Relaxed structures: InAs

Biaxial strain was applied to InAs in the (001) plane. Positive strain is tensile. The atoms and the rest of the lattice relaxed, so that the only stress is the imposed one.

InAs (Fm-3m), relaxed in vdW-DF3-opt2 (Quantum ESPRESSO):
{"group": "Fm-3m", "cell": {"a": 5.714}, "sites": [["As", "4b", 0, 0, 0.5], ["In", "4a", 0, 0, 0]]}

InAs (Fm-3m), -2% biaxial strain in the (001) plane, relaxed in r2SCAN (our DFT code):
{"group": "I4/mmm", "cell": {"a": 3.938, "c": 5.726}, "sites": [["As", "2b", 0, 0, 0.5], ["In", "2a", 0, 0, 0]]}

InAs (Fm-3m), -2% biaxial strain in the (001) plane, relaxed in PBEsol (our DFT code):
{"group": "I4/mmm", "cell": {"a": 3.915, "c": 5.689}, "sites": [["As", "2b", 0, 0, 0.5], ["In", "2a", 0, 0, 0]]}

InAs (Fm-3m), -2% biaxial strain in the (001) plane, relaxed in vdW-DF3-opt2 (Quantum ESPRESSO):
{"group": "I4/mmm", "cell": {"a": 3.96, "c": 5.753}, "sites": [["As", "2b", 0, 0, 0.5], ["In", "2a", 0, 0, 0]]}

InAs (Fm-3m), -2% biaxial strain in the (001) plane, relaxed in r2SCAN+SOC (our DFT code):
{"group": "I4/mmm", "cell": {"a": 3.938, "c": 5.727}, "sites": [["As", "2b", 0, 0, 0.5], ["In", "2a", 0, 0, 0]]}

InAs (Fm-3m), -2% biaxial strain in the (001) plane, relaxed in HSE06 (our DFT code):
{"group": "I4/mmm", "cell": {"a": 3.934, "c": 5.744}, "sites": [["As", "2b", 0, 0, 0.5], ["In", "2a", 0, 0, 0]]}

InAs (Fm-3m), -2% biaxial strain in the (001) plane, relaxed in HISS (our DFT code):
{"group": "I4/mmm", "cell": {"a": 3.914, "c": 5.726}, "sites": [["As", "2b", 0, 0, 0.5], ["In", "2a", 0, 0, 0]]}

InAs (Fm-3m), -1% biaxial strain in the (001) plane, relaxed in r2SCAN (our DFT code):
{"group": "I4/mmm", "cell": {"a": 3.978, "c": 5.704}, "sites": [["As", "2b", 0, 0, 0.5], ["In", "2a", 0, 0, 0]]}

InAs (Fm-3m), -1% biaxial strain in the (001) plane, relaxed in PBEsol (our DFT code):
{"group": "I4/mmm", "cell": {"a": 3.955, "c": 5.668}, "sites": [["As", "2b", 0, 0, 0.5], ["In", "2a", 0, 0, 0]]}

InAs (Fm-3m), -1% biaxial strain in the (001) plane, relaxed in vdW-DF3-opt2 (Quantum ESPRESSO):
{"group": "I4/mmm", "cell": {"a": 4.0, "c": 5.733}, "sites": [["As", "2b", 0, 0, 0.5], ["In", "2a", 0, 0, 0]]}

InAs (Fm-3m), -1% biaxial strain in the (001) plane, relaxed in r2SCAN+SOC (our DFT code):
{"group": "I4/mmm", "cell": {"a": 3.979, "c": 5.704}, "sites": [["As", "2b", 0, 0, 0.5], ["In", "2a", 0, 0, 0]]}

InAs (Fm-3m), -1% biaxial strain in the (001) plane, relaxed in HSE06 (our DFT code):
{"group": "I4/mmm", "cell": {"a": 3.974, "c": 5.707}, "sites": [["As", "2b", 0, 0, 0.5], ["In", "2a", 0, 0, 0]]}

InAs (Fm-3m), -1% biaxial strain in the (001) plane, relaxed in HISS (our DFT code):
{"group": "I4/mmm", "cell": {"a": 3.954, "c": 5.687}, "sites": [["As", "2b", 0, 0, 0.5], ["In", "2a", 0, 0, 0]]}

InAs (Fm-3m), +1% biaxial strain in the (001) plane, relaxed in r2SCAN (our DFT code):
{"group": "I4/mmm", "cell": {"a": 4.059, "c": 5.664}, "sites": [["As", "2b", 0, 0, 0.5], ["In", "2a", 0, 0, 0]]}

InAs (Fm-3m), +1% biaxial strain in the (001) plane, relaxed in PBEsol (our DFT code):
{"group": "I4/mmm", "cell": {"a": 4.035, "c": 5.63}, "sites": [["As", "2b", 0, 0, 0.5], ["In", "2a", 0, 0, 0]]}

InAs (Fm-3m), +1% biaxial strain in the (001) plane, relaxed in vdW-DF3-opt2 (Quantum ESPRESSO):
{"group": "I4/mmm", "cell": {"a": 4.081, "c": 5.692}, "sites": [["As", "2b", 0, 0, 0.5], ["In", "2a", 0, 0, 0]]}

InAs (Fm-3m), +1% biaxial strain in the (001) plane, relaxed in r2SCAN+SOC (our DFT code):
{"group": "I4/mmm", "cell": {"a": 4.059, "c": 5.664}, "sites": [["As", "2b", 0, 0, 0.5], ["In", "2a", 0, 0, 0]]}

InAs (Fm-3m), +1% biaxial strain in the (001) plane, relaxed in HSE06 (our DFT code):
{"group": "I4/mmm", "cell": {"a": 4.055, "c": 5.658}, "sites": [["As", "2b", 0, 0, 0.5], ["In", "2a", 0, 0, 0]]}

InAs (Fm-3m), +1% biaxial strain in the (001) plane, relaxed in HISS (our DFT code):
{"group": "I4/mmm", "cell": {"a": 4.033, "c": 5.615}, "sites": [["As", "2b", 0, 0, 0.5], ["In", "2a", 0, 0, 0]]}

InAs (Fm-3m), +2% biaxial strain in the (001) plane, relaxed in r2SCAN (our DFT code):
{"group": "I4/mmm", "cell": {"a": 4.099, "c": 5.644}, "sites": [["As", "2b", 0, 0, 0.5], ["In", "2a", 0, 0, 0]]}

InAs (Fm-3m), +2% biaxial strain in the (001) plane, relaxed in PBEsol (our DFT code):
{"group": "I4/mmm", "cell": {"a": 4.075, "c": 5.609}, "sites": [["As", "2b", 0, 0, 0.5], ["In", "2a", 0, 0, 0]]}

InAs (Fm-3m), +2% biaxial strain in the (001) plane, relaxed in vdW-DF3-opt2 (Quantum ESPRESSO):
{"group": "I4/mmm", "cell": {"a": 4.121, "c": 5.672}, "sites": [["As", "2b", 0, 0, 0.5], ["In", "2a", 0, 0, 0]]}

InAs (Fm-3m), +2% biaxial strain in the (001) plane, relaxed in r2SCAN+SOC (our DFT code):
{"group": "I4/mmm", "cell": {"a": 4.099, "c": 5.643}, "sites": [["As", "2b", 0, 0, 0.5], ["In", "2a", 0, 0, 0]]}

InAs (Fm-3m), +2% biaxial strain in the (001) plane, relaxed in HSE06 (our DFT code):
{"group": "I4/mmm", "cell": {"a": 4.095, "c": 5.638}, "sites": [["As", "2b", 0, 0, 0.5], ["In", "2a", 0, 0, 0]]}

InAs (Fm-3m), +2% biaxial strain in the (001) plane, relaxed in HISS (our DFT code):
{"group": "I4/mmm", "cell": {"a": 4.073, "c": 5.591}, "sites": [["As", "2b", 0, 0, 0.5], ["In", "2a", 0, 0, 0]]}

InAs (Fm-3m), +2% biaxial strain in the (001) plane, other dimensions held, relaxed in r2SCAN (our DFT code):
{"group": "I4/mmm", "cell": {"a": 4.099, "c": 5.683}, "sites": [["As", "2b", 0, 0, 0.5], ["In", "2a", 0, 0, 0]]}

InAs (Fm-3m), +2% biaxial strain in the (001) plane, other dimensions held, relaxed in PBEsol (our DFT code):
{"group": "I4/mmm", "cell": {"a": 4.075, "c": 5.65}, "sites": [["As", "2b", 0, 0, 0.5], ["In", "2a", 0, 0, 0]]}

InAs (Fm-3m), +2% biaxial strain in the (001) plane, other dimensions held, relaxed in vdW-DF3-opt2 (Quantum ESPRESSO):
{"group": "I4/mmm", "cell": {"a": 4.121, "c": 5.714}, "sites": [["As", "2b", 0, 0, 0.5], ["In", "2a", 0, 0, 0]]}

InAs (Fm-3m), +2% biaxial strain in the (001) plane, other dimensions held, relaxed in r2SCAN+SOC (our DFT code):
{"group": "I4/mmm", "cell": {"a": 4.099, "c": 5.683}, "sites": [["As", "2b", 0, 0, 0.5], ["In", "2a", 0, 0, 0]]}

InAs (Fm-3m), +2% biaxial strain in the (001) plane, other dimensions held, relaxed in HSE06 (our DFT code):
{"group": "I4/mmm", "cell": {"a": 4.095, "c": 5.677}, "sites": [["As", "2b", 0, 0, 0.5], ["In", "2a", 0, 0, 0]]}

InAs (Fm-3m), +2% biaxial strain in the (001) plane, other dimensions held, relaxed in HISS (our DFT code):
{"group": "I4/mmm", "cell": {"a": 4.073, "c": 5.648}, "sites": [["As", "2b", 0, 0, 0.5], ["In", "2a", 0, 0, 0]]}
